Crystal record: Sr2FePtO6 (R-3)

This crystal was built from Ca2FePtO6 (R-3) by replacing Ca by Sr.

r2SCAN: meta-GGA DFT (VASP), gave the structure
PBEsol: plane-wave DFT (Quantum ESPRESSO), relaxed for itself
SevenNet-0: machine-learned potential, relaxed for itself

Computing times, on virtual CPUs of a shared AMD EPYC server
Method | k-points | One run
r2SCAN (VASP) | 7×7×7 | not given
PBEsol (Quantum ESPRESSO) | 7×7×7 | 4.6 min on 8 CPUs
SevenNet-0 | n/a | under 1 s on 1 CPU
One run is the wall time to compute the 10-atom cell from scratch, at fixed geometry with those k-points, plus any analysis of its bands, orbitals and charges, which differs between methods.

r2SCAN tends to overstate a metal's moments. r2SCAN often misses the gap of magnetic compounds like this one. The density of states is a broadened average over interpolated bands, and can be 20% or more from the value at the Fermi level itself. The spins were started parallel, and another order may lie lower.

Property | Method and value
Formation energy (eV/atom) | r2SCAN gives −1.986
Spin moment per atom (μB) | r2SCAN gives 0.60, PBEsol gives 0.41
Volume per atom (Å³) | r2SCAN gives 12.24, SevenNet-0 gives 12.57
Bulk modulus (GPa) | SevenNet-0 gives 148
Density of states at E_F (states/eV per atom) | r2SCAN gives 0.37, PBEsol gives 0.42

It has no band gap in r2SCAN, and the states at the Fermi level are mainly O p and Pt d. The hybrid HSE06 in the program VASP has no result, as it failed a test of convergence.

At 0 K, SevenNet-0 finds no imaginary vibration in a supercell of 80 atoms.

data_Sr2FePtO6
_symmetry_space_group_name_H-M 'R-3'
_symmetry_Int_Tables_number 148
_cell_length_a 5.596
_cell_length_b 5.596
_cell_length_c 13.538
_cell_angle_alpha 90
_cell_angle_beta 90
_cell_angle_gamma 120
loop_
_atom_site_label
_atom_site_fract_x
_atom_site_fract_y
_atom_site_fract_z
O1 0.2071 0.3332 0.0832
Sr1 0 0 0.2499
Fe1 0 0 0
Pt1 0 0 0.5